Relaxed structures: ZrTiSe4

Hydrostatic pressure was applied to ZrTiSe4. The atoms and the lattice relaxed at each pressure.

ZrTiSe4 (P-4m2), at 0.5 GPa, relaxed in PBEsol (VASP):
{"group": "P-4m2", "cell": {"a": 4.493, "c": 6.495}, "sites": [["Se", "2g", 0, 0.5, 0.2856], ["Se", "2g", 0, 0.5, 0.8047], ["Ti", "1a", 0, 0, 0], ["Zr", "1c", 0.5, 0.5, 0.5]]}
